Relaxed structures: Sc4AgZn2In

In Sc4AgZn2In, every Zn atom was replaced by Mg, Ga or Hg. Each began in the structure of Sc4AgZn2In, and the atoms and the lattice relaxed within its symmetry.

Sc4AgZn2In (R-3m), relaxed in PBEsol (VASP):
{"group": "R-3m", "cell": {"a": 4.785, "c": 23.439}, "sites": [["Ag", "3a", 0, 0, 0], ["In", "3b", 0, 0, 0.5], ["Sc", "6c", 0, 0, 0.1217], ["Sc", "6c", 0, 0, 0.3722], ["Zn", "6c", 0, 0, 0.2493]]}

Sc4AgZn2In (R-3m), relaxed in SOGGA (VASP):
{"group": "R-3m", "cell": {"a": 4.776, "c": 23.393}, "sites": [["Ag", "3a", 0, 0, 0], ["In", "3b", 0, 0, 0.5], ["Sc", "6c", 0, 0, 0.1217], ["Sc", "6c", 0, 0, 0.3722], ["Zn", "6c", 0, 0, 0.2491]]}

Sc4AgMg2In (R-3m), relaxed in PBEsol (VASP):
{"group": "R-3m", "cell": {"a": 4.936, "c": 24.134}, "sites": [["Ag", "3a", 0, 0, 0], ["In", "3b", 0, 0, 0.5], ["Mg", "6c", 0, 0, 0.2488], ["Sc", "6c", 0, 0, 0.1219], ["Sc", "6c", 0, 0, 0.3724]]}

Sc4AgMg2In (R-3m), relaxed in SOGGA (VASP):
{"group": "R-3m", "cell": {"a": 4.931, "c": 24.11}, "sites": [["Ag", "3a", 0, 0, 0], ["In", "3b", 0, 0, 0.5], ["Mg", "6c", 0, 0, 0.2488], ["Sc", "6c", 0, 0, 0.122], ["Sc", "6c", 0, 0, 0.3724]]}

Sc4AgGa2In (R-3m), relaxed in PBEsol (VASP):
{"group": "R-3m", "cell": {"a": 4.785, "c": 23.563}, "sites": [["Ag", "3a", 0, 0, 0], ["Ga", "6c", 0, 0, 0.2517], ["In", "3b", 0, 0, 0.5], ["Sc", "6c", 0, 0, 0.1222], ["Sc", "6c", 0, 0, 0.3728]]}

Sc4AgGa2In (R-3m), relaxed in SOGGA (VASP):
{"group": "R-3m", "cell": {"a": 4.775, "c": 23.506}, "sites": [["Ag", "3a", 0, 0, 0], ["Ga", "6c", 0, 0, 0.2516], ["In", "3b", 0, 0, 0.5], ["Sc", "6c", 0, 0, 0.1222], ["Sc", "6c", 0, 0, 0.3728]]}

Sc4AgHg2In (R-3m), relaxed in PBEsol (VASP):
{"group": "R-3m", "cell": {"a": 4.893, "c": 24.009}, "sites": [["Ag", "3a", 0, 0, 0], ["Hg", "6c", 0, 0, 0.2504], ["In", "3b", 0, 0, 0.5], ["Sc", "6c", 0, 0, 0.1221], ["Sc", "6c", 0, 0, 0.3727]]}

Sc4AgHg2In (R-3m), relaxed in SOGGA (VASP):
{"group": "R-3m", "cell": {"a": 4.882, "c": 23.944}, "sites": [["Ag", "3a", 0, 0, 0], ["Hg", "6c", 0, 0, 0.2502], ["In", "3b", 0, 0, 0.5], ["Sc", "6c", 0, 0, 0.1221], ["Sc", "6c", 0, 0, 0.3726]]}

Sc4AgHg2In (R-3m), held on the lattice of Sc4AgZn2In, relaxed in r2SCAN (VASP):
{"group": "R-3m", "cell": {"a": 4.834, "c": 23.68}, "sites": [["Ag", "3a", 0, 0, 0], ["Hg", "6c", 0, 0, 0.2505], ["In", "3b", 0, 0, 0.5], ["Sc", "6c", 0, 0, 0.1222], ["Sc", "6c", 0, 0, 0.3727]]}

Sc4AgHg2In (R-3m), held on the lattice of Sc4AgZn2In, relaxed in PBEsol (VASP):
{"group": "R-3m", "cell": {"a": 4.785, "c": 23.439}, "sites": [["Ag", "3a", 0, 0, 0], ["Hg", "6c", 0, 0, 0.2495], ["In", "3b", 0, 0, 0.5], ["Sc", "6c", 0, 0, 0.1221], ["Sc", "6c", 0, 0, 0.3725]]}

Sc4AgHg2In (R-3m), held on the lattice of Sc4AgZn2In, relaxed in SOGGA (VASP):
{"group": "R-3m", "cell": {"a": 4.776, "c": 23.393}, "sites": [["Ag", "3a", 0, 0, 0], ["Hg", "6c", 0, 0, 0.2494], ["In", "3b", 0, 0, 0.5], ["Sc", "6c", 0, 0, 0.122], ["Sc", "6c", 0, 0, 0.3725]]}
